Relaxed structures: MgCd2S2Se

In MgCd2S2Se, every Mg atom was replaced by Be or Zn. Each began in the structure of MgCd2S2Se, and the atoms and the lattice relaxed within its symmetry.

MgCd2S2Se (Imm2), relaxed in PBEsol+D3(BJ) (VASP):
{"group": "Imm2", "cell": {"a": 4.115, "b": 4.12, "c": 17.275}, "sites": [["Cd", "2a", 0, 0, 0.3357], ["Cd", "2a", 0, 0, 0.6701], ["Mg", "2a", 0, 0, 0.9938], ["S", "2b", 0, 0.5, 0.4188], ["S", "2b", 0, 0.5, 0.753], ["Se", "2b", 0, 0.5, 0.0785]]}

MgCd2S2Se (Imm2), relaxed in vdW-DF2 (VASP):
{"group": "Imm2", "cell": {"a": 4.277, "b": 4.301, "c": 18.138}, "sites": [["Cd", "2b", 0, 0.5, 0.3371], ["Cd", "2b", 0, 0.5, 0.6686], ["Mg", "2b", 0, 0.5, 0.9939], ["S", "2a", 0, 0, 0.422], ["S", "2a", 0, 0, 0.753], ["Se", "2a", 0, 0, 0.0754]]}

MgCd2S2Se (Imm2), relaxed in LDA (CP2K):
{"group": "Imm2", "cell": {"a": 4.14, "b": 4.141, "c": 17.362}, "sites": [["Cd", "2a", 0, 0, 0.3354], ["Cd", "2a", 0, 0, 0.6701], ["Mg", "2a", 0, 0, 0.9942], ["S", "2b", 0, 0.5, 0.418], ["S", "2b", 0, 0.5, 0.7529], ["Se", "2b", 0, 0.5, 0.0795]]}

BeCd2S2Se (Imm2), relaxed in r2SCAN (our DFT code):
{"group": "Imm2", "cell": {"a": 3.877, "b": 3.936, "c": 17.556}, "sites": [["Be", "2b", 0, 0.5, 0.9952], ["Cd", "2b", 0, 0.5, 0.3438], ["Cd", "2b", 0, 0.5, 0.6624], ["S", "2a", 0, 0, 0.4344], ["S", "2a", 0, 0, 0.7521], ["Se", "2a", 0, 0, 0.0621]]}

BeCd2S2Se (Imm2), relaxed in PBEsol (our DFT code):
{"group": "Imm2", "cell": {"a": 3.849, "b": 3.909, "c": 17.362}, "sites": [["Be", "2a", 0, 0, 0.9949], ["Cd", "2a", 0, 0, 0.3439], ["Cd", "2a", 0, 0, 0.6625], ["S", "2b", 0, 0.5, 0.4345], ["S", "2b", 0, 0.5, 0.7522], ["Se", "2b", 0, 0.5, 0.0619]]}

BeCd2S2Se (Imm2), relaxed in PBEsol+D3(BJ) (VASP):
{"group": "Imm2", "cell": {"a": 3.806, "b": 3.869, "c": 17.285}, "sites": [["Be", "2b", 0, 0.5, 0.9949], ["Cd", "2b", 0, 0.5, 0.3442], ["Cd", "2b", 0, 0.5, 0.6623], ["S", "2a", 0, 0, 0.435], ["S", "2a", 0, 0, 0.7521], ["Se", "2a", 0, 0, 0.0614]]}

BeCd2S2Se (Imm2), relaxed in vdW-DF2 (VASP):
{"group": "Imm2", "cell": {"a": 3.976, "b": 4.042, "c": 18.158}, "sites": [["Be", "2b", 0, 0.5, 0.9949], ["Cd", "2b", 0, 0.5, 0.3442], ["Cd", "2b", 0, 0.5, 0.662], ["S", "2a", 0, 0, 0.4359], ["S", "2a", 0, 0, 0.7523], ["Se", "2a", 0, 0, 0.0607]]}

ZnCd2S2Se (Imm2), relaxed in r2SCAN (our DFT code) (doubtful: two programs disagree under PBEsol):
{"group": "Imm2", "cell": {"a": 4.065, "b": 4.101, "c": 17.573}, "sites": [["Cd", "2a", 0, 0, 0.3389], ["Cd", "2a", 0, 0, 0.6672], ["S", "2b", 0, 0.5, 0.4244], ["S", "2b", 0, 0.5, 0.7525], ["Se", "2b", 0, 0.5, 0.0722], ["Zn", "2a", 0, 0, 0.9948]]}

ZnCd2S2Se (Imm2), relaxed in vdW-DF2 (VASP):
{"group": "Imm2", "cell": {"a": 4.215, "b": 4.248, "c": 18.178}, "sites": [["Cd", "2a", 0, 0, 0.3385], ["Cd", "2a", 0, 0, 0.6675], ["S", "2b", 0, 0.5, 0.4239], ["S", "2b", 0, 0.5, 0.7527], ["Se", "2b", 0, 0.5, 0.0727], ["Zn", "2a", 0, 0, 0.9946]]}
